Sc2V2PtCu (P4/mmm)

Sc2V2PtCu was derived from Sc2V2NiAg (P4/mmm; itself made from Ti4AgCu by substitution) by replacing Ag by Cu, then replacing Ni by Pt.

Quantum ESPRESSO relaxed the cell in PBEsol, with GBRV 1.5 ultrasoft PBEsol pseudopotentials, cutoffs of 45 Ry for the orbitals and 360 Ry for the density, and Gaussian smearing of 0.1 eV. That geometry also served for r2SCAN (VASP). A copy was also relaxed with the machine-learned potential PET-OMat-S.

Computing times, on virtual CPUs of a shared server
Method | k-points | One run
PBEsol (Quantum ESPRESSO) | 14×14×4 | 2.1 min on 8 CPUs
r2SCAN (VASP) | 14×14×4 | not given
PET-OMat-S | n/a | under 1 s on 1 CPU
One run is the wall time to compute the 6-atom cell from scratch, at fixed geometry with those k-points, plus any analysis of its bands, orbitals and charges, which differs between methods.

A machine-learned potential finds that this structure, once disturbed, distorts and gains at least 40 meV per atom. The density of states is a broadened average over interpolated bands, and can be 20% or more from the value at the Fermi level itself.

Property | Method and value
Formation energy (eV/atom) | PBEsol gives −0.127, PET-OMat-S gives −0.129
Volume per atom (Å³) | PBEsol gives 15.89, PET-OMat-S gives 16.74
Bulk modulus (GPa) | PET-OMat-S gives 96
Density of states at E_F (states/eV per atom) | PBEsol gives 0.93, r2SCAN gives 0.83

It has no band gap in PBEsol.

At 0 K, PET-OMat-S finds it unstable, with imaginary vibration in a supercell of 24 atoms (down to 102i cm⁻¹).

data_Sc2V2PtCu
_symmetry_space_group_name_H-M 'P4/mmm'
_symmetry_Int_Tables_number 123
_cell_length_a 3.056
_cell_length_b 3.056
_cell_length_c 10.207
_cell_angle_alpha 90
_cell_angle_beta 90
_cell_angle_gamma 90
loop_
_atom_site_label
_atom_site_fract_x
_atom_site_fract_y
_atom_site_fract_z
Sc1 0.5 0.5 0.172
V1 0 0 0.3526
Pt1 0.5 0.5 0.5
Cu1 0 0 0